Relaxed structures: Au2C3S3

In Au2C3S3, a fraction x of the S atoms was replaced by Se. Every composition used one cell of 16 atoms with 6 of these sites, and the atoms and the lattice relaxed.

Au2C3S3 (P-1), relaxed in PBEsol (GPAW):
{"group": "P-1", "cell": {"a": 4.345, "b": 8.365, "c": 8.937, "alpha": 117.32, "beta": 103.45, "gamma": 90.9}, "sites": [["Au", "1a", 0, 0, 0], ["Au", "1e", 0.5, 0.5, 0], ["Au", "2i", 0.0909, 0.0924, 0.6875], ["C", "2i", 0.0913, 0.5923, 0.6873], ["C", "2i", 0.094, 0.3309, 0.4079], ["C", "2i", 0.1836, 0.4218, 0.5921], ["S", "2i", 0.2018, 0.7054, 0.9166], ["S", "2i", 0.2426, 0.1224, 0.3038], ["S", "2i", 0.4332, 0.3159, 0.6966]]}
